CuNbS3 (R-3)

This crystal was derived from CuNbO3 (R-3) by replacing O by S.

How was it computed?
We optimised the atoms and lattice with plane-wave r2SCAN in VASP, keeping the symmetry. We then ran G0W0@HSE06 (VASP) on the result. For comparison we relaxed it with PBEsol (GPAW).

Computing times, on virtual CPUs of a shared Intel Xeon server
Method | k-points | One run
r2SCAN (VASP) | 6×6×6 | not given
PBEsol (GPAW) | 6×6×6 | 2.7 min on 8 CPUs
r2SCAN0 (VASP) | 3×3×3 | not given
HSE06 (VASP) | 3×3×3 | not given
G0W0@HSE06 (VASP) | 4×4×4 | not given
evGW0@r2SCAN (VASP) | 4×4×4 | not given
G0W0+BSE (VASP) | 6×6×6 | not given
One run is the wall time to compute the 10-atom cell from scratch, at fixed geometry with those k-points, plus any analysis of its bands, orbitals and charges, which differs between methods. The time of a method with +BSE in its name includes its semilocal bands and screening, but not the run whose gap it borrows.

The G0W0@HSE06 k-mesh misses a band edge, which was reached by a step of 0.11 eV along the r2SCAN bands. The formation energy's elemental references include the S8 molecule. Optical values are for the mean permittivity over polarisations, from direct transitions, broadened by 0.1 eV or more, and lack excitons, local fields and phonons. They have a k-mesh of their own (10×10×10), which can leave them a few per cent off. For G0W0@HSE06 they come from the transitions of r2SCAN, all moved by the difference between the direct gaps, which can jump by a few tenths of an eV where that gap changes its k-point or its bands. The onset of absorption is not the band gap. In tests on known crystals, it was typically 23% too low in PBEsol and 8% too low in r2SCAN.

What does the calculation predict?
Property | r2SCAN | G0W0@HSE06 | PBEsol
Band gap (eV) | 0.42 | 0.61 | 0.00
Formation energy (eV/atom) | −0.805 | n/a | −0.717
Volume per atom (Å³) | 18.06 | n/a | 17.23
Onset of strong absorption (10 per μm), in eV | 0.79 | 0.93 | n/a
Reflectance at 589 nm (%) | 49.3 | 51.1 | 48.0

In r2SCAN the valence edge is mainly Cu d and S p; the conduction edge is mainly Nb d. The self-consistent evGW0@r2SCAN in the program VASP gives a band gap of 0.51 eV. r2SCAN0 typically makes a semiconductor's gap 0.7 eV too wide. The hybrid r2SCAN0 in the program VASP disagrees on the band gap, giving 1.62 eV.

Where are the atoms?
The crystal is trigonal (R-3). Its primitive cell in POSCAR format:
CuNbS3
1.0
3.04 1.7551 5.6423
-3.04 1.7551 5.6423
0 -3.5102 5.6423
S Cu Nb
6 2 2
Direct
0.4334 0.7462 0.0731
0.5666 0.2538 0.9269
0.7462 0.0731 0.4334
0.2538 0.9269 0.5666
0.0731 0.4334 0.7462
0.9269 0.5666 0.2538
0.8525 0.8525 0.8525
0.1475 0.1475 0.1475
0.6515 0.6515 0.6515
0.3485 0.3485 0.3485